Relaxed structures: ScAlN2

Biaxial strain was applied to ScAlN2 in the (100) plane. Positive strain is tensile. Indices refer to the conventional cell of the ordered crystal (P4/mmm). On the cubic axes of the simpler crystal in which Al and Sc aren't told apart, (100) is of the type {110}. The atoms and the rest of the lattice relaxed, so that the only stress is the imposed one.

ScAlN2 (P4/mmm), relaxed in PW91 (VASP):
{"group": "P4/mmm", "cell": {"a": 3.061, "c": 4.35}, "sites": [["Al", "1a", 0, 0, 0], ["N", "1b", 0, 0, 0.5], ["N", "1c", 0.5, 0.5, 0], ["Sc", "1d", 0.5, 0.5, 0.5]]}

ScAlN2 (P4/mmm), -1.5% biaxial strain in the (100) plane, relaxed in PBE (Quantum ESPRESSO):
{"group": "Pmmm", "cell": {"a": 3.015, "b": 3.08, "c": 4.283}, "sites": [["Al", "1a", 0, 0, 0], ["N", "1c", 0, 0, 0.5], ["N", "1f", 0.5, 0.5, 0], ["Sc", "1h", 0.5, 0.5, 0.5]]}

ScAlN2 (P4/mmm), -1.5% biaxial strain in the (100) plane, relaxed in r2SCAN (GPAW):
{"group": "Pmmm", "cell": {"a": 3.002, "b": 3.067, "c": 4.257}, "sites": [["Al", "1a", 0, 0, 0], ["N", "1c", 0, 0, 0.5], ["N", "1f", 0.5, 0.5, 0], ["Sc", "1h", 0.5, 0.5, 0.5]]}

ScAlN2 (P4/mmm), +1.5% biaxial strain in the (100) plane, relaxed in PBE (Quantum ESPRESSO):
{"group": "Pmmm", "cell": {"a": 3.044, "b": 3.107, "c": 4.413}, "sites": [["Al", "1a", 0, 0, 0], ["N", "1c", 0, 0, 0.5], ["N", "1f", 0.5, 0.5, 0], ["Sc", "1h", 0.5, 0.5, 0.5]]}

ScAlN2 (P4/mmm), +1.5% biaxial strain in the (100) plane, relaxed in r2SCAN (GPAW):
{"group": "Pmmm", "cell": {"a": 3.031, "b": 3.094, "c": 4.386}, "sites": [["Al", "1a", 0, 0, 0], ["N", "1c", 0, 0, 0.5], ["N", "1f", 0.5, 0.5, 0], ["Sc", "1h", 0.5, 0.5, 0.5]]}

ScAlN2 (P4/mmm), +3% biaxial strain in the (100) plane, relaxed in PBE (Quantum ESPRESSO):
{"group": "Pmmm", "cell": {"a": 3.03, "b": 3.153, "c": 4.478}, "sites": [["Al", "1a", 0, 0, 0], ["N", "1c", 0, 0, 0.5], ["N", "1f", 0.5, 0.5, 0], ["Sc", "1h", 0.5, 0.5, 0.5]]}

ScAlN2 (P4/mmm), +3% biaxial strain in the (100) plane, relaxed in PW91 (VASP):
{"group": "Pmmm", "cell": {"a": 3.03, "b": 3.153, "c": 4.48}, "sites": [["Al", "1a", 0, 0, 0], ["N", "1c", 0, 0, 0.5], ["N", "1f", 0.5, 0.5, 0], ["Sc", "1h", 0.5, 0.5, 0.5]]}

ScAlN2 (P4/mmm), +3% biaxial strain in the (100) plane, relaxed in r2SCAN (GPAW):
{"group": "Pmmm", "cell": {"a": 3.017, "b": 3.139, "c": 4.451}, "sites": [["Al", "1a", 0, 0, 0], ["N", "1c", 0, 0, 0.5], ["N", "1f", 0.5, 0.5, 0], ["Sc", "1h", 0.5, 0.5, 0.5]]}

ScAlN2 (P4/mmm), +3% biaxial strain in the (100) plane, other dimensions held, relaxed in PBE (Quantum ESPRESSO):
{"group": "Pmmm", "cell": {"a": 3.061, "b": 3.153, "c": 4.478}, "sites": [["Al", "1a", 0, 0, 0], ["N", "1c", 0, 0, 0.5], ["N", "1f", 0.5, 0.5, 0], ["Sc", "1h", 0.5, 0.5, 0.5]]}

ScAlN2 (P4/mmm), +3% biaxial strain in the (100) plane, other dimensions held, relaxed in r2SCAN (GPAW):
{"group": "Pmmm", "cell": {"a": 3.048, "b": 3.139, "c": 4.451}, "sites": [["Al", "1a", 0, 0, 0], ["N", "1c", 0, 0, 0.5], ["N", "1f", 0.5, 0.5, 0], ["Sc", "1h", 0.5, 0.5, 0.5]]}
